Relaxed structures: AgSn2

One point defect at a time was put into AgSn2: Sn-on-Ag antisite; Sn vacancy; C interstitial. The perfect cell has 27 atoms. Its lattice was held, and the atoms relaxed.

AgSn2 (I4/mmm), relaxed in r2SCAN:
{"group": "I4/mmm", "cell": {"a": 3.228, "c": 13.602}, "sites": [["Ag", "2a", 0, 0, 0], ["Sn", "4e", 0, 0, 0.3525]]}

AgSn2 (I4/mmm), relaxed in r2SCAN+SOC:
{"group": "I4/mmm", "cell": {"a": 3.228, "c": 13.591}, "sites": [["Ag", "2a", 0, 0, 0], ["Sn", "4e", 0, 0, 0.3527]]}

A neutral Sn-on-Ag antisite in AgSn2 (I4/mmm), 27-atom cell, relaxed in r2SCAN:
{"group": "I4/mmm", "cell": {"a": 9.683, "c": 13.602}, "sites": [["Ag", "8h", 0.1858, 0.1858, 0.5], ["Ag", "8i", 0, 0.3301, 0], ["Sn", "2a", 0, 0, 0], ["Sn", "4e", 0, 0, 0.3764], ["Sn", "16m", 0.1674, 0.1674, 0.1627], ["Sn", "16n", 0, 0.3341, 0.3554]]}

A neutral Sn-on-Ag antisite in AgSn2 (I4/mmm), 27-atom cell, relaxed in PBEsol:
{"group": "I4/mmm", "cell": {"a": 9.666, "c": 13.155}, "sites": [["Ag", "8h", 0.1811, 0.1811, 0.5], ["Ag", "8i", 0, 0.3282, 0], ["Sn", "2a", 0, 0, 0], ["Sn", "4e", 0, 0, 0.3672], ["Sn", "16m", 0.1678, 0.1678, 0.1626], ["Sn", "16n", 0, 0.3349, 0.3541]]}

A neutral Sn-on-Ag antisite in AgSn2 (I4/mmm), 27-atom cell, relaxed in r2SCAN+SOC:
{"group": "I4/mmm", "cell": {"a": 9.685, "c": 13.591}, "sites": [["Ag", "8h", 0.1873, 0.1873, 0.5], ["Ag", "8i", 0, 0.3297, 0], ["Sn", "2a", 0, 0, 0], ["Sn", "4e", 0, 0, 0.3782], ["Sn", "16m", 0.167, 0.167, 0.1632], ["Sn", "16n", 0, 0.3342, 0.3555]]}

A neutral Sn vacancy in AgSn2 (I4/mmm), 27-atom cell, relaxed in r2SCAN:
{"group": "I4mm", "cell": {"a": 9.683, "c": 13.602}, "sites": [["Ag", "2a", 0, 0, 0.0031], ["Ag", "8c", 0.1632, 0.1632, 0.5047], ["Ag", "8d", 0, 0.3226, 0.9979], ["Sn", "2a", 0, 0, 0.3601], ["Sn", "8c", 0.1643, 0.1643, 0.8437], ["Sn", "8c", 0.1683, 0.1683, 0.1522], ["Sn", "8d", 0, 0.3312, 0.3574], ["Sn", "8d", 0, 0.3345, 0.641]]}

A neutral Sn vacancy in AgSn2 (I4/mmm), 27-atom cell, relaxed in PBEsol:
{"group": "I4mm", "cell": {"a": 9.666, "c": 13.155}, "sites": [["Ag", "2a", 0, 0, 0.0011], ["Ag", "8c", 0.161, 0.161, 0.5019], ["Ag", "8d", 0, 0.3387, 0.0013], ["Sn", "2a", 0, 0, 0.3526], ["Sn", "8c", 0.1658, 0.1658, 0.8507], ["Sn", "8c", 0.1679, 0.1679, 0.1473], ["Sn", "8d", 0, 0.3224, 0.6488], ["Sn", "8d", 0, 0.332, 0.3493]]}

A neutral Sn vacancy in AgSn2 (I4/mmm), 27-atom cell, relaxed in r2SCAN+SOC:
{"group": "I4mm", "cell": {"a": 9.685, "c": 13.591}, "sites": [["Ag", "2a", 0, 0, 0.003], ["Ag", "8c", 0.1636, 0.1636, 0.5049], ["Ag", "8d", 0, 0.3225, 0.9977], ["Sn", "2a", 0, 0, 0.361], ["Sn", "8c", 0.1643, 0.1643, 0.8436], ["Sn", "8c", 0.1683, 0.1683, 0.1522], ["Sn", "8d", 0, 0.3309, 0.3575], ["Sn", "8d", 0, 0.3348, 0.6409]]}

A neutral C interstitial in AgSn2 (I4/mmm), 27-atom cell, relaxed in r2SCAN:
{"group": "I4mm", "cell": {"a": 9.683, "c": 13.602}, "sites": [["Ag", "2a", 0, 0, 0.3219], ["Ag", "8c", 0.1726, 0.1726, 0.8293], ["Ag", "8d", 0, 0.3115, 0.3333], ["C", "2a", 0, 0, 0.5433], ["Sn", "2a", 0, 0, 0.7054], ["Sn", "2a", 0, 0, 0.985], ["Sn", "8c", 0.166, 0.166, 0.4888], ["Sn", "8c", 0.1669, 0.1669, 0.175], ["Sn", "8d", 0, 0.3375, 0.9711], ["Sn", "8d", 0, 0.34, 0.6907]]}

A neutral C interstitial in AgSn2 (I4/mmm), 27-atom cell, relaxed in PBEsol:
{"group": "I4mm", "cell": {"a": 9.666, "c": 13.155}, "sites": [["Ag", "2a", 0, 0, 0.3254], ["Ag", "8c", 0.1745, 0.1745, 0.8292], ["Ag", "8d", 0, 0.3206, 0.333], ["C", "2a", 0, 0, 0.5383], ["Sn", "2a", 0, 0, 0.7074], ["Sn", "2a", 0, 0, 0.9803], ["Sn", "8c", 0.1656, 0.1656, 0.1772], ["Sn", "8c", 0.1672, 0.1672, 0.4883], ["Sn", "8d", 0, 0.3359, 0.9764], ["Sn", "8d", 0, 0.3382, 0.6852]]}

A neutral C interstitial in AgSn2 (I4/mmm), 27-atom cell, relaxed in r2SCAN+SOC:
{"group": "I4mm", "cell": {"a": 9.685, "c": 13.591}, "sites": [["Ag", "2a", 0, 0, 0.3222], ["Ag", "8c", 0.1728, 0.1728, 0.8293], ["Ag", "8d", 0, 0.3108, 0.3331], ["C", "2a", 0, 0, 0.5434], ["Sn", "2a", 0, 0, 0.7058], ["Sn", "2a", 0, 0, 0.9855], ["Sn", "8c", 0.1659, 0.1659, 0.489], ["Sn", "8c", 0.1666, 0.1666, 0.175], ["Sn", "8d", 0, 0.3381, 0.9706], ["Sn", "8d", 0, 0.3402, 0.6909]]}
